Relaxed structures: Hf6FeGe2

One point defect at a time was put into Hf6FeGe2: Hf interstitial; N interstitial. The perfect cell has 27 atoms. Its lattice was held, and the atoms relaxed.

A neutral Hf interstitial in Hf6FeGe2 (P31m), 27-atom cell, relaxed in r2SCAN (doubtful: the result may have an error that comes from the set-up or the analysis):
28
Lattice="-3.7609 -6.5141 -3.4609 -3.7609 6.5141 -3.4609 7.5219 0 -3.4609" pbc="T T T"
Fe 0.086 0.076 -10.278
Hf -1.011 1.611 -8.547
Hf 1.806 -0.215 -8.391
Hf -3.159 0.063 -6.949
Fe -0.194 -0.276 -6.82
Hf 1.631 2.318 -6.807
Ge 3.605 -2.187 -6.718
Hf 0.965 -2.665 -6.644
Ge -3.913 -2.19 -5.704
Hf -0.995 1.618 -5.286
Hf 2.609 4.946 -5.285
Ge -0.319 -4.386 -5.064
Hf 1.689 -0.094 -5.088
Ge -3.809 2.023 -5.067
Ge 3.667 2.307 -5.065
Ge -0.155 4.325 -5.052
Hf -1.301 -1.617 -4.928
Hf 3.611 -2.194 -4.185
Hf 1.419 2.543 -3.489
Hf -2.482 3.85 -3.488
Fe -0.356 0.148 -3.358
Hf 0.983 -2.73 -3.342
Hf 4.449 0.355 -3.342
Hf -2.185 -4.237 -3.18
Hf -3.003 0.336 -3.183
Hf 1.684 -0.106 -1.819
Hf -1.136 -1.574 -1.625
Hf -0.966 1.777 -1.465

A neutral N interstitial in Hf6FeGe2 (P31m), 27-atom cell, relaxed in r2SCAN:
28
Lattice="-3.7609 -6.5141 -3.4609 -3.7609 6.5141 -3.4609 7.5219 0 -3.4609" pbc="T T T"
Hf 1.828 0 -8.681
Hf 1.522 -2.698 -7.007
Fe -0.217 0 -6.985
Hf 1.522 2.698 -7.007
Hf -2.943 0 -6.909
Hf 1.842 0 -5.488
Hf 2.853 -4.841 -5.213
Ge -3.725 -2.193 -5.215
Ge 3.78 -2.133 -5.235
Ge 3.78 2.133 -5.235
Ge -3.725 2.193 -5.215
Hf 2.853 4.841 -5.213
Ge 0.057 -4.293 -5.13
Hf -0.877 -1.561 -5.099
Hf -0.877 1.561 -5.099
Ge 0.057 4.293 -5.13
Hf -3.127 0 -3.491
Hf 4.371 0 -3.459
Hf -2.231 -3.815 -3.402
Hf 1.646 -2.523 -3.436
N -1.073 0 -3.449
Fe 0.758 0 -3.436
Fe 7.377 0 -3.403
Hf 1.646 2.523 -3.436
Hf -2.231 3.815 -3.402
Hf -0.879 -1.544 -1.795
Hf -0.879 1.544 -1.795
Hf 1.938 0 -1.42

A neutral N interstitial in Hf6FeGe2 (P31m), 27-atom cell, relaxed in PBEsol:
28
Lattice="-3.7335 -6.4665 -3.4279 -3.7335 6.4665 -3.4279 7.4669 0 -3.4279" pbc="T T T"
Fe -0.101 0 -10.221
Hf 1.507 -2.673 -6.933
Fe -0.157 0 -6.934
Hf 1.507 2.673 -6.933
Hf -2.925 0 -6.839
Hf 1.847 0 -5.434
Hf 2.81 -4.803 -5.169
Ge -3.701 -2.187 -5.173
Ge 3.751 -2.115 -5.183
Hf -5.632 0 -5.174
Ge 3.751 2.115 -5.183
Ge -3.701 2.187 -5.173
Hf 2.81 4.803 -5.169
Ge 0.046 -4.254 -5.073
Hf -0.877 -1.551 -5.059
Hf -0.877 1.551 -5.059
Ge 0.046 4.254 -5.073
Hf -3.109 0 -3.474
Hf -2.225 -3.786 -3.373
Hf 1.63 -2.509 -3.406
N -1.062 0 -3.411
Fe 0.75 0 -3.399
Hf 4.32 0 -3.414
Hf 1.63 2.509 -3.406
Hf -2.225 3.786 -3.373
Hf -0.882 -1.538 -1.766
Hf -0.882 1.538 -1.766
Hf 1.949 0 -1.401
